Relaxed structures: Li2AgIn

In Li2AgIn, every Ag atom was replaced by Rh, Pd or Au. Each began in the structure of Li2AgIn, and the atoms and the lattice relaxed within its symmetry.

Li2AgIn (F-43m), relaxed in PBEsol (VASP):
{"group": "F-43m", "cell": {"a": 6.483}, "sites": [["Ag", "4d", 0.25, 0.25, 0.75], ["In", "4a", 0, 0, 0], ["Li", "4b", 0, 0, 0.5], ["Li", "4c", 0.25, 0.25, 0.25]]}

Li2AgIn (F-43m), relaxed in PBE (GPAW):
{"group": "F-43m", "cell": {"a": 6.597}, "sites": [["Ag", "4d", 0.25, 0.25, 0.75], ["In", "4a", 0, 0, 0], ["Li", "4b", 0, 0, 0.5], ["Li", "4c", 0.25, 0.25, 0.25]]}

Li2AgIn (F-43m), relaxed in r2SCAN (GPAW):
{"group": "F-43m", "cell": {"a": 6.554}, "sites": [["Ag", "4d", 0.25, 0.25, 0.75], ["In", "4a", 0, 0, 0], ["Li", "4b", 0, 0, 0.5], ["Li", "4c", 0.25, 0.25, 0.25]]}

Li2RhIn (F-43m), relaxed in PBEsol (VASP):
{"group": "F-43m", "cell": {"a": 6.224}, "sites": [["In", "4a", 0, 0, 0], ["Li", "4b", 0, 0, 0.5], ["Li", "4c", 0.25, 0.25, 0.25], ["Rh", "4d", 0.25, 0.25, 0.75]]}

Li2RhIn (F-43m), relaxed in PBE (GPAW):
{"group": "F-43m", "cell": {"a": 6.324}, "sites": [["In", "4a", 0, 0, 0], ["Li", "4b", 0, 0, 0.5], ["Li", "4c", 0.25, 0.25, 0.25], ["Rh", "4d", 0.25, 0.25, 0.75]]}

Li2PdIn (F-43m), relaxed in PBEsol (VASP):
{"group": "F-43m", "cell": {"a": 6.31}, "sites": [["In", "4a", 0, 0, 0], ["Li", "4b", 0, 0, 0.5], ["Li", "4c", 0.25, 0.25, 0.25], ["Pd", "4d", 0.25, 0.25, 0.75]]}

Li2AuIn (F-43m), relaxed in PBEsol (VASP):
{"group": "F-43m", "cell": {"a": 6.433}, "sites": [["Au", "4d", 0.25, 0.25, 0.75], ["In", "4a", 0, 0, 0], ["Li", "4b", 0, 0, 0.5], ["Li", "4c", 0.25, 0.25, 0.25]]}

Li2AuIn (F-43m), relaxed in PBE (GPAW):
{"group": "F-43m", "cell": {"a": 6.543}, "sites": [["Au", "4d", 0.25, 0.25, 0.75], ["In", "4a", 0, 0, 0], ["Li", "4b", 0, 0, 0.5], ["Li", "4c", 0.25, 0.25, 0.25]]}

Li2RhIn (F-43m), held on the lattice of Li2AgIn, relaxed in PBEsol (VASP):
{"group": "F-43m", "cell": {"a": 6.483}, "sites": [["In", "4a", 0, 0, 0], ["Li", "4b", 0, 0, 0.5], ["Li", "4c", 0.25, 0.25, 0.25], ["Rh", "4d", 0.25, 0.25, 0.75]]}

Li2RhIn (F-43m), held on the lattice of Li2AgIn, relaxed in PBE (GPAW):
{"group": "F-43m", "cell": {"a": 6.597}, "sites": [["In", "4a", 0, 0, 0], ["Li", "4b", 0, 0, 0.5], ["Li", "4c", 0.25, 0.25, 0.25], ["Rh", "4d", 0.25, 0.25, 0.75]]}
